Computed properties of Hf6TaC7 (C2/m)

The starting structure is that of HfC (Fm-3m), with 1/7 of the Hf replaced by Ta in one ordered arrangement.

Method
PBE: plane-wave DFT (VASP), gave the structure
PET-OMAD-S: machine-learned potential, relaxed for itself

Computing times, on virtual CPUs of a shared server
Method | k-points | One run
PBE (VASP) | 10×10×3 | not given
MS2 (GPAW) | 10×10×3 | 15 min on 8 CPUs
PET-OMAD-S | n/a | under 1 s on 1 CPU
One run is the wall time to compute the 14-atom cell from scratch, at fixed geometry with those k-points, plus any analysis of its bands, orbitals and charges, which differs between methods.

The density of states is a broadened average over interpolated bands, and can be 20% or more from the value at the Fermi level itself. The formation energy's elemental references include diamond-cubic C. The k-mesh alone can make changes of about 3% in the density of states, so its trend here is hardly resolved.

Properties
Method | Formation energy (eV/atom) | Bulk modulus (GPa) | Density of states within 0.4 eV of E_F (states/eV per atom)
PBE | −0.985 | n/a | 0.18
PET-OMAD-S | −0.995 | 242 | n/a

Stability
At 0 K, PET-OMAD-S finds no imaginary vibration in a supercell of 56 atoms.

Structure
{"space_group": "C2/m (No. 12)", "abc_angstrom": [10.837, 3.267, 9.793], "angles": [90, 95.75, 90], "sites": [["C", "4i", 0.1384, 0, 0.0688], ["C", "4i", 0.4289, 0, 0.2092], ["C", "2c", 0, 0, 0.5], ["C", "4i", 0.2862, 0, 0.6439], ["Hf", "4i", 0.0708, 0, 0.2852], ["Hf", "4i", 0.357, 0, 0.4278], ["Hf", "4i", 0.7845, 0, 0.1421], ["Ta", "2b", 0, 0.5, 0]]}